Relaxed structures: AgPS4

In AgPS4, one P atom in 6 was replaced by Ge or Se. All runs used one cell of 36 atoms, in which the atoms and the lattice relaxed.

AgPS4 (P-1), relaxed in HSE06+D3(BJ):
{"group": "P-1", "cell": {"a": 5.704, "b": 6.772, "c": 7.637, "alpha": 98.43, "beta": 93.55, "gamma": 97.5}, "sites": [["Ag", "1a", 0, 0, 0], ["Ag", "1h", 0.5, 0.5, 0.5], ["P", "2i", 0.1994, 0.2692, 0.7367], ["S", "2i", 0.1122, 0.74, 0.15], ["S", "2i", 0.1708, 0.2438, 0.4678], ["S", "2i", 0.3284, 0.0337, 0.8278], ["S", "2i", 0.4172, 0.5371, 0.7999]]}

Ge substituting for P in AgPS4 (P-1), 1 in 6, spin-polarized, relaxed in r2SCAN+D3(BJ):
36
Lattice="6.9523 6.6844 -0.1824 -5.4808 1.386 8.0712 4.8334 -5.6772 7.2414" pbc="T T T"
Ag 6.929 6.679 -0.148
S 3.903 3.784 1.435
P 4.9 2.032 1.81
S 0.969 -1.096 3.462
S 5.063 2.155 3.839
Ag 3.609 4.03 3.779
S -0.735 2.164 4.179
P 6.839 -1.019 5.261
Ge 1.18 -0.914 5.644
P 2.331 6.005 5.781
S 7.828 0.664 5.86
S 2.283 -2.799 5.954
S 3.303 4.237 6.12
S 5.09 -0.8 6.276
S 2.134 0.964 6.341
S -3.658 0.981 6.662
S -0.687 -0.572 6.77
S 0.559 6.185 6.755
Ag 6.011 1.134 7.322
Ag 0.299 1.311 7.794
S 6.926 3.08 8.346
S 5.709 -3.784 8.414
S 9.922 1.407 8.554
S 4.214 1.587 8.824
S 1.189 3.239 8.908
S 2.969 -1.837 9.023
S 4.229 5.03 9.126
S -1.553 1.742 9.244
P 3.939 -3.604 9.387
P 5.218 3.272 9.433
S 7.009 0.248 10.989
S 1.147 0.216 11.31
Ag 2.633 -1.638 11.369
S 5.499 3.345 11.446
Ag 3.96 5.173 11.485
S 2.344 -1.387 13.715

Ge substituting for P in AgPS4 (P-1), 1 in 6, spin-polarized, relaxed in rVV10:
36
Lattice="6.8055 6.579 -0.3104 -5.6266 1.4822 8.0994 4.8428 -5.8448 7.147" pbc="T T T"
Ag 6.781 6.56 -0.254
S 0.915 1.915 1.212
S 3.9 3.742 1.324
P 4.901 1.969 1.756
S 0.89 -1.246 3.304
Ag 3.446 3.96 3.689
S 5.017 2.126 3.813
S -0.756 2.286 4.229
P 6.697 -1.218 5.079
Ge 0.997 -0.985 5.524
S 7.71 0.489 5.679
P 2.027 5.928 5.667
S 2.123 -2.899 5.934
S 4.913 -0.968 6.086
S 2.981 4.125 6.051
S 2.003 0.904 6.242
S -0.914 -0.583 6.635
S -3.775 1.015 6.69
Ag 5.877 0.982 7.185
Ag 0.143 1.292 7.724
S 6.86 2.92 8.283
S 9.761 1.175 8.387
S 4.06 1.474 8.721
S 2.997 -1.91 8.884
S 1.079 3.235 8.898
S 4.151 4.96 8.972
S -1.725 1.754 9.222
P 3.956 -3.703 9.32
P 5.107 3.161 9.342
S 6.75 -0.014 10.753
S 0.899 0.087 11.129
Ag 2.505 -1.725 11.252
Ag 3.689 5.062 11.347
S 5.322 3.252 11.387
S 2.051 -1.512 13.622
S 5.062 0.305 13.773

Se substituting for P in AgPS4 (P-1), 1 in 6, relaxed in r2SCAN+D3(BJ):
36
Lattice="6.823 6.5174 -0.6863 -5.9589 1.3246 8.02 4.6976 -6.0423 6.9431" pbc="T T T"
Ag 0.233 -0.076 0.235
S 4.164 3.874 1.126
S 1.036 2.003 1.411
P 4.967 2.057 1.573
S 1.078 -1.386 3.242
Ag 3.345 3.847 3.358
S 5.07 2.22 3.611
S -0.89 2.331 4.242
P 1.649 5.532 5.157
S 7.576 0.2 5.32
Se 0.524 -1.572 5.37
S 4.772 -1.145 5.614
S 2.512 3.755 5.597
S 2.003 -3.161 5.758
S 1.359 0.254 6.263
S -2.087 -0.382 6.514
S -3.862 0.641 6.497
Ag 5.706 0.8 6.652
Ag -0.491 1.104 7.528
S 9.714 1.067 7.724
S 6.663 2.743 7.697
S 3.847 1.365 8.041
S 4.074 4.78 8.504
S 0.719 2.931 8.609
S 2.958 -2.053 8.695
P 4.932 2.942 8.751
S -2.18 1.812 9.041
P 3.876 -3.837 9.137
S 6.343 -0.518 10.073
S 0.578 -0.264 10.673
S 5.096 2.903 10.781
Ag 2.209 -1.985 10.937
Ag -3.312 -1.826 11.483
P 0.599 -0.131 12.706
S 4.694 -0.014 13.077
S 1.463 -1.911 13.199

Se substituting for P in AgPS4 (P-1), 1 in 6, relaxed in rVV10:
36
Lattice="6.7674 6.5216 -0.6166 -5.9414 1.4558 8.1359 4.6667 -5.982 6.922" pbc="T T T"
Ag 0.212 -0.093 0.229
S 4.071 3.901 1.149
S 1.039 1.999 1.431
P 4.965 2.098 1.633
S 1.126 -1.292 3.24
Ag 3.276 3.92 3.437
S 5.09 2.326 3.694
S -0.883 2.324 4.311
S 7.513 0.281 5.302
P 1.555 5.624 5.275
Se 0.529 -1.484 5.4
S 4.687 -1.112 5.656
S 2.452 3.838 5.731
S 2.008 -3.141 5.812
S 1.41 0.382 6.301
S -3.853 0.781 6.532
S -2.091 -0.285 6.637
Ag 5.627 0.888 6.694
Ag -0.431 1.24 7.663
S 9.574 1.14 7.786
S 6.623 2.863 7.755
S 3.76 1.47 8.149
S 4.036 4.934 8.639
S 2.903 -1.945 8.726
S 0.766 3.145 8.768
P 4.889 3.058 8.861
P 3.825 -3.761 9.157
S -2.142 1.92 9.265
S 6.176 -0.378 10.147
S 0.513 -0.119 10.774
S 5.086 2.995 10.913
Ag 2.175 -1.87 11.026
Ag -3.28 -1.689 11.601
P 0.547 0.037 12.832
S 4.571 0.149 13.228
S 1.445 -1.757 13.344

Se substituting for P in AgPS4 (P-1), 1 in 6, relaxed in HSE06+D3(BJ):
36
Lattice="6.6585 6.3952 -0.6207 -5.8274 1.3822 7.9159 4.6399 -5.9299 6.8251" pbc="T T T"
Ag 0.172 -0.068 0.218
S 4.097 3.825 1.119
S 1.011 1.985 1.37
P 4.882 2.012 1.555
S 1.026 -1.366 3.201
Ag 3.283 3.784 3.333
S 4.976 2.15 3.582
S -0.835 2.388 4.237
P 1.611 5.482 5.125
Se 0.529 -1.536 5.325
S 7.452 0.206 5.282
S 4.657 -1.102 5.598
S 2.477 3.708 5.557
S 2.004 -3.107 5.695
S 1.392 0.289 6.154
S -1.986 -0.331 6.366
S -3.763 0.692 6.372
Ag 5.604 0.815 6.612
Ag -0.444 1.136 7.419
S 6.551 2.759 7.611
S 9.483 1.055 7.756
S 3.762 1.368 7.997
S 3.947 4.77 8.425
S 0.759 2.913 8.5
S 2.92 -1.94 8.578
P 4.836 2.956 8.673
S -2.131 1.839 8.882
P 3.829 -3.718 9.026
S 6.247 -0.48 9.928
S 0.551 -0.173 10.545
S 5.034 2.94 10.691
Ag 2.184 -1.868 10.803
Ag -3.232 -1.717 11.325
P 0.593 -0.05 12.569
S 4.585 0.039 12.9
S 1.435 -1.832 13.044
